Crystal record: Cu4BiAs2PS4 (Pm)

Cu4BiAs2PS4 was modelled from Cu4BiAs3S4 (Pm; itself made from CuAsS by substitution) by replacing 33.3% of the As by P in an ordered pattern.

The geometry is from PBEsol (VASP, 500 eV cutoff) under symmetry constraints. Values from the machine-learned potential PET-MAD-S 1.6 follow a separate relaxation.

Computing times, on virtual CPUs of a shared server
Method | k-points | One run
PBEsol (VASP) | 6×8×3 | not given
r2SCAN (GPAW) | 6×8×3 | 5.9 min on 8 CPUs
PET-MAD-S 1.6 | n/a | under 1 s on 1 CPU
One run is the wall time to compute the 12-atom cell from scratch, at fixed geometry with those k-points, plus any analysis of its bands, orbitals and charges, which differs between methods.

The density of states is a broadened average over interpolated bands, and can be 20% or more from the value at the Fermi level itself. The formation energy's elemental references include orthorhombic P and the S8 molecule.

Monoclinic, Pm (No. 6), with a = 5.297 Å, b = 3.838 Å, c = 11.521 Å, β = 90.2°
S 1a (0.829, 0, 0.1545), 1a (2/3, 0, 0.6907), 1b (0.167, 1/2, 0.8414), 1b (0.326, 1/2, 0.3232)
Cu 1b (0.442, 1/2, 0.6915), 1a (0.932, 0, 0.8443), 1a (0.521, 0, 0.2860), 1b (0.066, 1/2, 0.1665)
P 1a (0.652, 0, 0.9875)
As 1b (0.191, 1/2, 0.5173), 1b (0.374, 1/2, 0.0148)
Bi 1a (0.833, 0, 0.4823)

Method | Formation energy (eV/atom) | Volume per atom (Å³) | Bulk modulus (GPa) | Density of states within 0.4 eV of E_F (states/eV per atom)
PBEsol | −0.167 | 19.52 | n/a | 0.14
PET-MAD-S 1.6 | −0.236 | 19.98 | 67 | n/a

It has no band gap in PBEsol, and the states at the Fermi level are mainly Cu d and S p.

At 0 K, PET-MAD-S 1.6 finds no imaginary vibration in a supercell of 48 atoms.